Relaxed structures: MgCdZnO3

Films of MgCdZnO3 with (010) faces were cut to different thicknesses. Each has the bulk's composition, and bare surfaces. Indices refer to the conventional cell of the ordered crystal (Cm). The in-plane lattice was held at the bulk's, and all atoms relaxed.

The (010) surface of MgCdZnO3 (Cm), 5.0 Å film, relaxed in PBEsol:
18
Lattice="10.0362 0 0 -0.0086 4.714 0 0 0 16.3168" pbc="T T F"
O 3.373 1.473 6.441
O 6.53 1.183 6.516
O 0.116 1.163 6.563
Cd 8.349 2.165 6.617
Mg 5.032 2.325 6.643
Zn 1.683 2.121 6.747
Cd 3.345 0.068 8.158
Zn 6.662 0.086 8.158
O 1.567 3.51 8.158
O 5.129 3.548 8.158
O 8.326 3.763 8.158
Mg 0.01 4.699 8.158
Zn 1.683 2.121 9.57
Cd 8.349 2.165 9.7
Mg 5.032 2.325 9.674
O 0.116 1.163 9.753
O 6.53 1.183 9.801
O 3.373 1.473 9.875

The (010) surface of MgCdZnO3 (Cm), 6.6 Å film, relaxed in PBEsol:
24
Lattice="10.0362 0 0 -0.0086 4.714 0 0 0 17.9752" pbc="T T F"
O 3.351 1.485 6.428
O 6.528 1.14 6.489
O 0.13 1.185 6.588
Cd 8.337 2.141 6.658
Mg 5.035 2.278 6.657
Zn 1.681 2.157 6.835
Cd 3.355 0.035 8.048
Mg 0.023 0.014 8.144
Zn 6.666 0.023 8.082
O 8.351 3.75 8.132
O 1.558 3.515 8.222
O 5.128 3.492 8.161
O 0.114 1.135 9.814
O 6.58 1.158 9.753
O 3.337 1.393 9.843
Mg 5.037 2.371 9.831
Zn 1.644 2.38 9.893
Cd 8.369 2.392 9.927
Zn 6.695 4.514 11.14
Cd 3.315 4.498 11.318
Mg 0.013 4.635 11.318
O 5.144 3.542 11.387
O 1.506 3.497 11.486
O 8.364 3.842 11.547

The (010) surface of MgCdZnO3 (Cm), 8.3 Å film, relaxed in PBEsol:
30
Lattice="10.0362 0 0 -0.0086 4.714 0 0 0 19.6336" pbc="T T F"
O 3.361 1.472 6.416
O 6.524 1.142 6.525
O 0.13 1.167 6.58
Cd 8.341 2.123 6.623
Mg 5.033 2.284 6.669
Zn 1.687 2.133 6.801
Cd 3.348 0.032 8.063
Zn 6.661 0.041 8.141
O 8.343 3.751 8.097
Mg 0.015 4.713 8.148
O 1.555 3.495 8.192
O 5.13 3.503 8.167
O 0.112 1.092 9.817
O 6.559 1.132 9.817
O 3.358 1.39 9.817
Zn 1.647 2.347 9.817
Mg 5.043 2.412 9.817
Cd 8.366 2.374 9.817
O 1.555 3.495 11.441
Zn 6.661 0.041 11.492
O 5.13 3.503 11.467
O 8.343 3.751 11.537
Mg 0.015 4.713 11.486
Cd 3.348 0.032 11.571
Zn 1.687 2.133 12.833
Cd 8.341 2.123 13.011
Mg 5.033 2.284 12.965
O 6.524 1.142 13.108
O 0.13 1.167 13.054
O 3.361 1.472 13.218

The (010) surface of MgCdZnO3 (Cm), 10.0 Å film, relaxed in PBEsol:
36
Lattice="10.0362 0 0 -0.0086 4.714 0 0 0 21.2921" pbc="T T F"
O 3.355 1.482 6.407
O 6.524 1.134 6.518
O 0.136 1.162 6.589
Cd 8.344 2.113 6.626
Mg 5.035 2.278 6.667
Zn 1.685 2.14 6.823
Cd 3.349 0.023 8.029
Zn 6.664 0.025 8.125
O 8.345 3.741 8.096
O 1.557 3.497 8.216
O 5.128 3.494 8.169
Mg 0.015 4.71 8.156
O 0.117 1.102 9.816
O 6.556 1.117 9.802
O 3.35 1.394 9.784
Mg 5.044 2.396 9.823
Cd 8.36 2.364 9.832
Zn 1.642 2.362 9.862
Zn 6.665 0.005 11.43
Mg 0.03 0.039 11.469
Cd 3.346 0.007 11.46
O 1.533 3.474 11.49
O 5.131 3.459 11.477
O 8.364 3.751 11.508
O 0.114 1.137 13.123
O 6.579 1.14 13.076
Mg 5.037 2.353 13.136
O 3.332 1.384 13.196
Zn 1.642 2.382 13.167
Cd 8.363 2.38 13.263
Zn 6.698 4.497 14.469
Mg 0.012 4.635 14.625
O 5.15 3.519 14.703
Cd 3.322 4.47 14.666
O 1.502 3.491 14.774
O 8.369 3.839 14.885
